Ru2Ni (Cmcm)

The starting structure is a calculated one from the Alexandria database (agm002113861).

Method
The geometry is from r2SCAN (500 eV cutoff) under symmetry constraints. Values from the hybrid HSE06 follow a separate relaxation.

Computing times, on virtual CPUs of a shared AMD EPYC server
Method | k-points | One run
r2SCAN | 10×10×9 | 75 s on 1 CPU
r2SCAN+rVV10 | 10×10×9 | 45 s on 1 CPU
HSE06 | 8×8×7 | 65 s on 4 CPUs
One run is the wall time to compute the 6-atom cell from scratch, at fixed geometry with those k-points, plus any analysis of its bands, orbitals and charges, which differs between methods.

The properties listed below are for a state with no moment on Ni. The plasma energy is the unscreened one, from the bands' slopes on the Fermi surface, which was sampled on a fine grid of its own, and not on the k-mesh. It is not the plasmon's energy, which is shifted by transitions between bands. Among metals that have been measured, Drude fits to optical data mostly come within 10% of such values for simple and noble metals. They are up to about 40% lower for transition metals and their compounds, and lower still for strongly correlated ones. The mean over directions is a root mean square. The resistivity is only the part that phonons cause in a perfect, ordered crystal, by the Boltzmann equation with harmonic phonons and no thermal expansion. In tests, half of 74 compounds measured 1.1 to 2 times r2SCAN's value, or 1.2 to 2.1 times PBEsol's, in part from their defects. A quarter measured more, carbides often several times as much, and a few about a third less than was computed. The mean over directions is the inverse of the mean conductivity, and is near a polycrystal's value. HSE06 tends to make a metal's bands too wide and its moments too large, so a GGA is often nearer to measurement.

Structure
The crystal is orthorhombic (Cmcm). Its primitive cell in POSCAR format:
Ru2Ni
1.0
3.9552 -2.2529 0
3.9552 2.2529 0
0 0 4.2124
Ni Ru
2 4
Direct
0.8348 0.1652 0.25
0.1652 0.8348 0.75
0.4861 0.8373 0.25
0.5139 0.1627 0.75
0.8373 0.4861 0.75
0.1627 0.5139 0.25

Stability
At 0 K, r2SCAN finds no imaginary vibration in a supercell of 162 atoms. In r2SCAN it is unstable against its elements.

Properties
Property | Method and value
Formation energy (eV/atom) | r2SCAN gives 0.066, HSE06 gives 0.155
Volume per atom (Å³) | r2SCAN gives 12.51, HSE06 gives 12.30
Resistivity from phonons at 300 K (mean over directions), in μΩ cm | r2SCAN gives 27.3
Drude plasma energy (mean over directions), in eV | r2SCAN gives 4.55

It has no band gap in r2SCAN, and the states at the Fermi level are mainly Ru d and Ni d. It has none in HSE06 either.